Relaxed structures: Cd2Zn4S5Se

In Cd2Zn4S5Se, one Cd atom in 4 (next to 4 S) was replaced by In, Hg or Bi. All runs used one cell of 24 atoms, in which the atoms and the lattice relaxed.

Cd2Zn4S5Se (Pm), relaxed in r2SCAN:
{"group": "Pm", "cell": {"a": 6.895, "b": 3.94, "c": 9.658, "beta": 90.21}, "sites": [["Cd", "1a", 0.173, 0, 0.6648], ["Cd", "1b", 0.9988, 0.5, 0.0115], ["S", "1a", 0.5181, 0, 0.7543], ["S", "1a", 0.8095, 0, 0.1001], ["S", "1b", 0.3544, 0.5, 0.0769], ["S", "1b", 0.6624, 0.5, 0.4231], ["S", "1b", 0.9813, 0.5, 0.7502], ["Se", "1a", 0.1673, 0, 0.3939], ["Zn", "1a", 0.505, 0, 0.997], ["Zn", "1a", 0.8152, 0, 0.3404], ["Zn", "1b", 0.351, 0.5, 0.3196], ["Zn", "1b", 0.6641, 0.5, 0.6683]]}

Cd2Zn4S5Se (Pm), relaxed in PBEsol:
{"group": "Pm", "cell": {"a": 6.841, "b": 3.914, "c": 9.591, "beta": 90.2}, "sites": [["Cd", "1a", 0.9989, 0, 0.0113], ["Cd", "1b", 0.1727, 0.5, 0.6652], ["S", "1a", 0.3541, 0, 0.0769], ["S", "1a", 0.6627, 0, 0.4231], ["S", "1a", 0.9816, 0, 0.7504], ["S", "1b", 0.5178, 0.5, 0.754], ["S", "1b", 0.8103, 0.5, 0.0997], ["Se", "1b", 0.1673, 0.5, 0.3944], ["Zn", "1a", 0.3511, 0, 0.3198], ["Zn", "1a", 0.6637, 0, 0.6681], ["Zn", "1b", 0.5047, 0.5, 0.9968], ["Zn", "1b", 0.8151, 0.5, 0.3404]]}

Cd2Zn4S5Se (Pm), relaxed in r2SCAN+D4:
{"group": "Pm", "cell": {"a": 6.87, "b": 3.925, "c": 9.621, "beta": 90.21}, "sites": [["Cd", "1a", 0.9988, 0, 0.0116], ["Cd", "1b", 0.1732, 0.5, 0.6646], ["S", "1a", 0.3545, 0, 0.0767], ["S", "1a", 0.6623, 0, 0.4233], ["S", "1a", 0.9812, 0, 0.7502], ["S", "1b", 0.5183, 0.5, 0.7542], ["S", "1b", 0.8093, 0.5, 0.1003], ["Se", "1b", 0.1672, 0.5, 0.3937], ["Zn", "1a", 0.3512, 0, 0.3195], ["Zn", "1a", 0.664, 0, 0.6683], ["Zn", "1b", 0.5049, 0.5, 0.9968], ["Zn", "1b", 0.8151, 0.5, 0.3407]]}

Cd2Zn4S5Se (Pm), relaxed in HSE06:
{"group": "Pm", "cell": {"a": 6.919, "b": 3.963, "c": 9.709, "beta": 90.18}, "sites": [["Cd", "1a", 0.9983, 0, 0.0107], ["Cd", "1b", 0.1721, 0.5, 0.6655], ["S", "1a", 0.3529, 0, 0.0773], ["S", "1a", 0.6629, 0, 0.4225], ["S", "1a", 0.9826, 0, 0.7504], ["S", "1b", 0.5169, 0.5, 0.754], ["S", "1b", 0.8114, 0.5, 0.0987], ["Se", "1b", 0.1675, 0.5, 0.3957], ["Zn", "1a", 0.3501, 0, 0.3203], ["Zn", "1a", 0.6644, 0, 0.6681], ["Zn", "1b", 0.5046, 0.5, 0.9973], ["Zn", "1b", 0.8161, 0.5, 0.3395]]}

In substituting for Cd (next to 4 S) in Cd2Zn4S5Se (Pm), 1 in 4, relaxed in r2SCAN:
24
Lattice="0 -7.8853 0 6.9668 -3.9427 -0.0138 -0.0191 3.9427 9.6897" pbc="T T T"
Cd 0.011 -3.943 0.102
In 6.868 -3.943 0.112
S 4.513 -7.885 0.736
S 4.321 -3.943 0.787
S 1.342 -5.914 0.969
S 1.342 -1.971 0.969
Zn 4.525 -7.885 3.094
Zn 4.485 -3.943 3.121
Zn 1.284 -5.918 3.306
Zn 1.284 -1.967 3.306
Se 5.803 -5.907 3.798
Se 5.803 -1.979 3.798
S 2.339 -3.943 4.104
S 2.364 0 4.094
Cd 5.767 -5.909 6.423
Cd 5.767 -1.977 6.423
Zn 2.366 -3.943 6.459
Zn 2.344 0 6.471
S 0.166 -3.943 7.227
S 3.377 -5.914 7.295
S 3.377 -1.971 7.295
S 0.15 0 7.265
Zn 3.413 -5.883 9.64
Zn 3.413 -2.002 9.64

In substituting for Cd (next to 4 S) in Cd2Zn4S5Se (Pm), 1 in 4, relaxed in PBEsol:
24
Lattice="0 -7.8399 0 6.9037 -3.9199 -0.0077 -0.0105 3.9199 9.6376" pbc="T T T"
Cd 0.004 -3.92 0.095
In 6.832 -3.92 0.11
S 4.47 -7.84 0.74
S 4.32 -3.92 0.778
S 1.329 -5.868 0.968
S 1.329 -1.972 0.968
Zn 4.482 -7.84 3.085
Zn 4.45 -3.92 3.107
Zn 1.274 -5.883 3.295
Zn 1.274 -1.957 3.295
Se 5.751 -5.874 3.789
Se 5.751 -1.966 3.789
S 2.319 -3.92 4.083
S 2.339 0 4.076
Cd 5.715 -5.872 6.395
Zn 2.349 -3.92 6.425
Cd 5.715 -1.968 6.395
Zn 2.326 0 6.436
S 0.157 -3.92 7.186
S 0.143 0 7.228
S 3.347 -5.88 7.258
S 3.347 -1.96 7.258
Zn 3.4 -5.851 9.586
Zn 3.4 -1.988 9.586

In substituting for Cd (next to 4 S) in Cd2Zn4S5Se (Pm), 1 in 4, relaxed in r2SCAN+D4:
24
Lattice="0 -7.8532 0 6.9434 -3.9266 -0.0135 -0.0187 3.9266 9.6496" pbc="T T T"
Cd 0.012 -3.927 0.104
In 6.838 -3.927 0.119
S 4.499 -7.853 0.731
S 4.299 -3.927 0.783
S 1.339 -5.892 0.965
S 1.339 -1.961 0.965
Zn 4.508 -7.853 3.081
Zn 4.468 -3.927 3.109
Zn 1.28 -5.895 3.294
Zn 1.28 -1.959 3.294
Se 5.785 -5.882 3.78
Se 5.785 -1.971 3.78
S 2.33 -3.927 4.088
S 2.357 0 4.077
Cd 5.749 -5.885 6.396
Zn 2.359 -3.927 6.434
Cd 5.749 -1.968 6.396
Zn 2.339 0 6.444
S 0.167 -3.927 7.202
S 0.152 0 7.235
S 3.367 -5.89 7.263
S 3.367 -1.963 7.263
Zn 3.402 -5.856 9.597
Zn 3.402 -1.997 9.597

In substituting for Cd (next to 4 S) in Cd2Zn4S5Se (Pm), 1 in 4, relaxed in HSE06:
24
Lattice="0 -7.9373 0 6.9829 -3.9687 -0.0067 -0.0091 3.9687 9.7503" pbc="T T T"
Cd 0.011 -3.969 0.097
In 6.912 -3.969 0.103
S 4.529 -7.937 0.751
S 4.372 -3.969 0.792
S 1.333 -5.944 0.971
S 1.333 -1.993 0.971
Zn 4.542 -7.937 3.123
Zn 4.508 -3.969 3.142
Zn 1.287 -5.953 3.324
Zn 1.287 -1.985 3.324
Se 5.817 -5.946 3.843
Se 5.817 -1.991 3.843
S 2.351 -3.969 4.129
S 2.365 0 4.12
Cd 5.787 -5.947 6.472
Zn 2.372 -3.969 6.499
Cd 5.787 -1.99 6.472
Zn 2.349 0 6.516
S 3.393 -5.953 7.345
S 0.153 -3.969 7.262
S 3.393 -1.984 7.345
S 0.136 0 7.313
Zn 3.438 -5.93 9.711
Zn 3.438 -2.007 9.711

Hg substituting for Cd (next to 4 S) in Cd2Zn4S5Se (Pm), 1 in 4, relaxed in r2SCAN:
24
Lattice="0 -7.8829 0 6.901 -3.9415 0.0124 0.0176 3.9415 9.6634" pbc="T T T"
Cd 0.009 -3.941 0.106
Hg 6.883 -3.941 0.138
S 4.461 -7.883 0.752
S 4.43 -3.941 0.757
S 1.327 -5.902 0.975
S 1.327 -1.981 0.975
Zn 4.486 -7.883 3.098
Zn 4.485 -3.941 3.103
Zn 1.283 -5.913 3.294
Zn 1.283 -1.969 3.294
Se 5.755 -5.911 3.813
Se 5.755 -1.972 3.813
S 2.338 -3.941 4.096
S 2.34 0 4.094
Cd 5.72 -5.91 6.431
Cd 5.72 -1.973 6.431
Zn 2.332 -3.941 6.463
Zn 2.332 0 6.463
S 0.143 -3.941 7.233
S 0.145 0 7.248
S 3.342 -5.911 7.293
S 3.342 -1.971 7.293
Zn 3.434 -5.902 9.635
Zn 3.434 -1.981 9.635

Hg substituting for Cd (next to 4 S) in Cd2Zn4S5Se (Pm), 1 in 4, relaxed in PBEsol:
24
Lattice="0 -7.8316 0 6.8468 -3.9158 0.0124 0.0175 3.9158 9.5979" pbc="T T T"
Cd 0.007 -3.916 0.104
Hg 6.834 -3.916 0.13
S 4.427 -7.832 0.747
S 4.401 -3.916 0.752
S 1.311 -5.863 0.965
S 1.311 -1.968 0.965
Zn 4.45 -7.832 3.079
Zn 4.448 -3.916 3.082
Zn 1.273 -5.875 3.272
Zn 1.273 -1.957 3.272
Se 5.71 -5.873 3.792
Se 5.71 -1.959 3.792
S 2.317 -3.916 4.068
S 2.319 0 4.066
Cd 5.676 -5.87 6.39
Zn 2.316 -3.916 6.418
Cd 5.676 -1.961 6.39
Zn 2.316 0 6.417
S 3.317 -5.873 7.242
S 0.138 -3.916 7.185
S 3.317 -1.959 7.242
S 0.141 0 7.202
Zn 3.41 -5.865 9.569
Zn 3.41 -1.966 9.569

Hg substituting for Cd (next to 4 S) in Cd2Zn4S5Se (Pm), 1 in 4, relaxed in r2SCAN+D4:
24
Lattice="0 -7.8506 0 6.8762 -3.9253 0.0126 0.0179 3.9253 9.626" pbc="T T T"
Cd 0.008 -3.925 0.107
Hg 6.856 -3.925 0.14
S 4.445 -7.851 0.747
S 4.412 -3.925 0.753
S 1.324 -5.878 0.973
S 1.324 -1.973 0.973
Zn 4.469 -7.851 3.085
Zn 4.467 -3.925 3.09
Zn 1.279 -5.889 3.285
Zn 1.279 -1.961 3.285
Se 5.735 -5.887 3.796
Se 5.735 -1.964 3.796
S 2.33 -3.925 4.082
S 2.332 0 4.08
Cd 5.699 -5.886 6.405
Zn 2.324 -3.925 6.439
Cd 5.699 -1.965 6.405
Zn 2.325 0 6.438
S 0.143 -3.925 7.205
S 0.146 0 7.22
S 3.329 -5.887 7.264
S 3.329 -1.963 7.264
Zn 3.423 -5.877 9.596
Zn 3.423 -1.974 9.596

Hg substituting for Cd (next to 4 S) in Cd2Zn4S5Se (Pm), 1 in 4, relaxed in HSE06:
24
Lattice="0 -7.9293 0 6.9221 -3.9646 0.0105 0.0149 3.9646 9.7139" pbc="T T T"
Cd 0.01 -3.965 0.099
Hg 6.915 -3.965 0.128
S 4.483 -7.929 0.758
S 4.462 -3.965 0.763
S 1.315 -5.938 0.965
S 1.315 -1.991 0.965
Zn 4.504 -7.929 3.119
Zn 4.504 -3.965 3.123
Zn 1.279 -5.948 3.302
Zn 1.279 -1.981 3.302
Se 5.77 -5.947 3.851
Se 5.77 -1.983 3.851
S 2.34 -3.965 4.109
S 2.341 0 4.108
Cd 5.742 -5.946 6.472
Zn 2.334 -3.965 6.495
Cd 5.742 -1.984 6.472
Zn 2.334 0 6.494
S 3.357 -5.946 7.327
S 0.131 -3.965 7.278
S 3.357 -1.983 7.327
S 0.133 0 7.287
Zn 3.445 -5.938 9.687
Zn 3.445 -1.991 9.687

Bi substituting for Cd (next to 4 S) in Cd2Zn4S5Se (Pm), 1 in 4, spin-polarized, relaxed in r2SCAN:
24
Lattice="0 -7.8262 0 7.0016 -3.9131 0.0101 0.0146 3.9131 9.8041" pbc="T T T"
Zn 3.408 -9.689 0.031
Zn 3.408 -5.964 0.031
Cd 0.098 -3.913 0.212
S 4.591 -7.826 0.822
S 4.202 -3.913 0.848
S 1.343 -5.956 1.07
S 1.343 -1.871 1.07
Zn 4.58 -7.826 3.189
Zn 4.56 -3.913 3.15
Zn 1.35 -5.888 3.383
Zn 1.35 -1.938 3.383
Se 5.872 -5.843 3.858
Se 5.872 -1.983 3.858
S 2.431 -3.913 4.154
S 2.43 0 4.235
Cd 5.788 -5.759 6.482
Zn 2.466 -3.913 6.507
Cd 5.788 -2.067 6.482
Zn 2.388 0 6.61
S 0.177 -3.913 6.878
S 0.203 0 7.446
S 3.428 -5.854 7.455
S 3.428 -1.972 7.455
Bi 6.661 0 9.542

Bi substituting for Cd (next to 4 S) in Cd2Zn4S5Se (Pm), 1 in 4, spin-polarized, relaxed in PBEsol (doubtful):
24
Lattice="0 -7.7849 0 6.9475 -3.8925 -0.0398 -0.0553 3.8925 9.6984" pbc="T T T"
Cd 0.078 -3.892 0.166
S 4.558 -7.785 0.769
S 4.025 -3.892 0.887
S 1.3 -5.948 0.98
S 1.3 -1.837 0.98
Zn 4.52 -7.785 3.115
Zn 4.477 -3.892 3.15
Zn 1.302 -5.864 3.301
Zn 1.302 -1.921 3.301
Se 5.807 -5.818 3.789
Se 5.807 -1.967 3.789
S 2.341 -3.892 4.091
S 2.384 0 4.134
Cd 5.748 -5.765 6.399
Zn 2.432 -3.892 6.423
Cd 5.748 -2.02 6.399
Zn 2.35 0 6.491
S 0.19 -3.892 6.941
S 3.393 -5.834 7.324
S 3.393 -1.951 7.324
S 0.186 0 7.337
Bi 6.434 0 9.506
Zn 3.341 -5.74 9.674
Zn 3.341 -2.045 9.674

Bi substituting for Cd (next to 4 S) in Cd2Zn4S5Se (Pm), 1 in 4, spin-polarized, relaxed in r2SCAN+D4:
24
Lattice="0 -7.7906 0 6.9731 -3.8953 0.0019 0.003 3.8953 9.7657" pbc="T T T"
Zn 3.387 -9.64 0.025
Zn 3.387 -5.941 0.025
Cd 0.098 -3.895 0.217
S 4.573 -7.791 0.815
S 4.163 -3.895 0.844
S 1.326 -5.942 1.061
S 1.326 -1.848 1.061
Zn 4.538 -3.895 3.132
Zn 4.557 -7.791 3.172
Zn 1.34 -5.863 3.369
Zn 1.34 -1.928 3.369
Se 5.847 -5.816 3.836
Se 5.847 -1.975 3.836
S 2.419 -3.895 4.132
S 2.419 0 4.218
Cd 5.762 -5.732 6.452
Zn 2.459 -3.895 6.476
Cd 5.762 -2.059 6.452
Zn 2.376 0 6.582
S 0.179 -3.895 6.845
S 3.412 -5.828 7.423
S 3.412 -1.963 7.423
S 0.203 0 7.423
Bi 6.6 0 9.488

Bi substituting for Cd (next to 4 S) in Cd2Zn4S5Se (Pm), 1 in 4, spin-polarized, relaxed in HSE06:
24
Lattice="0 -7.8719 0 7.0247 -3.9359 0.0223 0.0316 3.9359 9.8513" pbc="T T T"
Zn 3.431 -9.749 0.039
Zn 3.431 -5.994 0.039
Cd 0.103 -3.936 0.202
S 4.618 -7.872 0.834
S 4.25 -3.936 0.854
S 1.349 -5.976 1.07
S 1.349 -1.896 1.07
Zn 4.606 -7.872 3.216
Zn 4.582 -3.936 3.18
Zn 1.355 -5.92 3.394
Zn 1.355 -1.952 3.394
Se 5.893 -5.877 3.902
Se 5.893 -1.995 3.902
S 2.438 -3.936 4.18
S 2.437 0 4.25
Cd 5.819 -5.796 6.528
Zn 2.472 -3.936 6.544
Cd 5.819 -2.076 6.528
Zn 2.401 0 6.642
S 0.165 -3.936 6.93
S 3.453 -5.887 7.49
S 3.453 -1.985 7.49
S 0.197 0 7.477
Bi 6.721 0 9.604
